Relaxed structures: ZnO2

In ZnO2, one Zn atom in 8 was replaced by B or Ge. All runs used one cell of 24 atoms, in which the atoms and the lattice relaxed.

ZnO2 (Pa-3), relaxed in r2SCAN+rVV10:
{"group": "Pa-3", "cell": {"a": 4.856}, "sites": [["O", "8c", 0.088, 0.088, 0.088], ["Zn", "4b", 0, 0, 0.5]]}

B substituting for Zn in ZnO2 (Pa-3), 1 in 8, spin-polarized, relaxed in HSE06:
24
Lattice="-0.0101 -4.7957 4.7347 5.0005 4.8891 0.0839 -4.9321 4.8212 0.0352" pbc="T T T"
Zn 2.444 2.501 0.049
B -4.495 4.556 0.125
O -0.383 2.202 0.332
O -2.03 4.382 0.408
O -0.329 7.027 0.47
O 2.591 4.404 0.553
O 0.379 -0.346 1.588
O 0.144 4.404 1.892
O 2.229 1.898 1.997
O -2.933 2.017 2.001
Zn -0.003 -2.244 2.3
Zn 0.113 2.472 2.303
O -0.422 0.517 2.439
Zn 2.049 4.849 2.393
Zn -1.751 4.827 2.586
O 2.953 2.879 2.802
O -2.018 2.726 2.872
O 4.599 0.562 4.087
O 0.42 -1.867 4.205
O 1.977 0.469 4.292
O -3.114 0.242 4.444
O 0.551 3.14 4.509
Zn -0.01 0.122 4.686
Zn 2.603 2.377 4.806

B substituting for Zn in ZnO2 (Pa-3), 1 in 8, spin-polarized, relaxed in PBEsol:
24
Lattice="-0.0138 -4.7517 4.6625 4.9506 4.8648 0.0994 -4.9043 4.8184 0.0806" pbc="T T T"
Zn 2.413 2.488 0.075
B -4.521 4.565 0.117
O -0.381 2.227 0.414
O -2.015 4.398 0.478
O -0.366 6.964 0.522
O 2.621 4.393 0.558
O 0.312 -0.363 1.549
O 0.188 4.411 1.889
O 2.171 1.896 2.005
O -2.926 2.029 2.002
Zn -0.002 -2.327 2.303
Zn 0.114 2.488 2.345
O -0.488 0.52 2.424
Zn 2.103 4.846 2.396
Zn -1.754 4.83 2.587
O 2.929 2.887 2.805
O -1.996 2.751 2.886
O 4.536 0.595 3.927
O 0.412 -1.803 4.178
O 1.946 0.5 4.233
O -3.126 0.306 4.4
O 0.515 3.151 4.467
Zn -0.038 0.174 4.61
Zn 2.581 2.399 4.786

B substituting for Zn in ZnO2 (Pa-3), 1 in 8, spin-polarized, relaxed in r2SCAN:
24
Lattice="-0.0129 -4.7623 4.6863 4.9562 4.869 0.0941 -4.9044 4.8173 0.0679" pbc="T T T"
Zn 2.411 2.475 0.062
B -4.505 4.567 0.115
O -0.382 2.22 0.404
O -2.01 4.391 0.462
O -0.361 6.972 0.506
O 2.608 4.381 0.551
O 0.328 -0.358 1.552
O 0.183 4.413 1.906
O 2.176 1.89 2.001
O -2.931 2.021 1.995
Zn -0.002 -2.296 2.302
Zn 0.115 2.484 2.345
O -0.485 0.52 2.433
Zn 2.111 4.844 2.392
Zn -1.758 4.828 2.591
O 2.935 2.883 2.809
O -1.998 2.749 2.883
O 4.546 0.59 3.971
O 0.415 -1.815 4.188
O 1.944 0.493 4.242
O -3.117 0.297 4.412
O 0.526 3.147 4.473
Zn -0.026 0.153 4.65
Zn 2.582 2.385 4.794

B substituting for Zn in ZnO2 (Pa-3), 1 in 8, spin-polarized, relaxed in r2SCAN+rVV10:
24
Lattice="-0.0143 -4.7303 4.6601 4.9309 4.8431 0.0989 -4.881 4.7933 0.0774" pbc="T T T"
Zn 2.394 2.452 0.064
B -4.493 4.552 0.119
O -0.376 2.211 0.425
O -2.002 4.372 0.474
O 2.612 4.356 0.544
O -0.366 6.929 0.513
O 0.313 -0.362 1.545
O 0.194 4.413 1.908
O 2.151 1.883 2
O -2.915 2.013 1.988
Zn -0.001 -2.33 2.303
O -0.498 0.515 2.428
Zn 0.116 2.485 2.356
Zn 2.131 4.819 2.386
Zn -1.769 4.806 2.58
O 2.922 2.871 2.804
O -1.985 2.743 2.875
O 4.519 0.611 3.931
O 0.413 -1.792 4.174
O 1.934 0.498 4.217
O -3.105 0.315 4.398
O 0.513 3.141 4.452
Zn -0.031 0.163 4.622
Zn 2.571 2.377 4.78

Ge substituting for Zn in ZnO2 (Pa-3), 1 in 8, relaxed in HSE06:
{"group": "R-3", "cell": {"a": 6.993, "c": 17.145}, "sites": [["Ge", "3a", 0, 0, 0], ["O", "6c", 0, 0, 0.2067], ["O", "6c", 0, 0, 0.2917], ["O", "18f", 0.0406, 0.6144, 0.7399], ["O", "18f", 0.0525, 0.7796, 0.5689], ["Zn", "3b", 0, 0, 0.5], ["Zn", "9d", 0, 0.5, 0.5], ["Zn", "9e", 0, 0.5, 0]]}

Ge substituting for Zn in ZnO2 (Pa-3), 1 in 8, relaxed in PBEsol:
{"group": "R-3", "cell": {"a": 6.963, "c": 17.098}, "sites": [["Ge", "3a", 0, 0, 0], ["O", "6c", 0, 0, 0.2059], ["O", "6c", 0, 0, 0.2927], ["O", "18f", 0.0427, 0.6159, 0.7395], ["O", "18f", 0.049, 0.7777, 0.5686], ["Zn", "3b", 0, 0, 0.5], ["Zn", "9d", 0, 0.5, 0.5], ["Zn", "9e", 0, 0.5, 0]]}

Ge substituting for Zn in ZnO2 (Pa-3), 1 in 8, relaxed in r2SCAN:
{"group": "R-3", "cell": {"a": 6.972, "c": 17.11}, "sites": [["Ge", "3a", 0, 0, 0], ["O", "6c", 0, 0, 0.2056], ["O", "6c", 0, 0, 0.2927], ["O", "18f", 0.0416, 0.6166, 0.7397], ["O", "18f", 0.0491, 0.7777, 0.5687], ["Zn", "3b", 0, 0, 0.5], ["Zn", "9d", 0, 0.5, 0.5], ["Zn", "9e", 0, 0.5, 0]]}

Ge substituting for Zn in ZnO2 (Pa-3), 1 in 8, relaxed in r2SCAN+rVV10:
{"group": "R-3", "cell": {"a": 6.947, "c": 17.054}, "sites": [["Ge", "3a", 0, 0, 0], ["O", "6c", 0, 0, 0.2055], ["O", "6c", 0, 0, 0.2928], ["O", "18f", 0.0417, 0.6168, 0.7397], ["O", "18f", 0.0485, 0.7773, 0.5686], ["Zn", "3b", 0, 0, 0.5], ["Zn", "9d", 0, 0.5, 0.5], ["Zn", "9e", 0, 0.5, 0]]}
